Relaxed structures: YInTeSe

One point defect at a time was put into YInTeSe: Te vacancy; Y-on-In antisite. The perfect cell has 28 atoms. Its lattice was held, and the atoms relaxed.

A neutral Te vacancy in YInTeSe (R3m), 28-atom cell, relaxed in PBEsol (Quantum ESPRESSO):
{"group": "R3", "cell": {"a": 11.083, "c": 23.316}, "sites": [["In", "3a", 0, 0, 0.2756], ["In", "9b", 0.0314, 0.1736, 0.9834], ["In", "9b", 0.1409, 0.7154, 0.2768], ["Se", "3a", 0, 0, 0.5184], ["Se", "9b", 0.048, 0.2348, 0.1842], ["Se", "9b", 0.1394, 0.7159, 0.5188], ["Te", "9b", 0.0478, 0.2348, 0.7081], ["Te", "9b", 0.1436, 0.7155, 0.0398], ["Y", "3a", 0, 0, 0.7929], ["Y", "9b", 0.0465, 0.2391, 0.4549], ["Y", "9b", 0.1373, 0.7154, 0.7903]]}

A neutral Y-on-In antisite in YInTeSe (R3m), 28-atom cell, relaxed in PBEsol (Quantum ESPRESSO):
{"group": "R3", "cell": {"a": 11.083, "c": 23.316}, "sites": [["In", "9b", 0.0432, 0.2282, 0.6647], ["In", "9b", 0.1479, 0.7097, 0.9977], ["Se", "3a", 0, 0, 0.2348], ["Se", "9b", 0.0415, 0.2261, 0.912], ["Se", "9b", 0.1434, 0.7191, 0.2373], ["Te", "3a", 0, 0, 0.7624], ["Te", "9b", 0.0505, 0.241, 0.4268], ["Te", "9b", 0.1458, 0.7092, 0.7529], ["Y", "3a", 0, 0, 0.5065], ["Y", "3a", 0, 0, 0.9883], ["Y", "9b", 0.042, 0.2375, 0.1719], ["Y", "9b", 0.1368, 0.7089, 0.506]]}
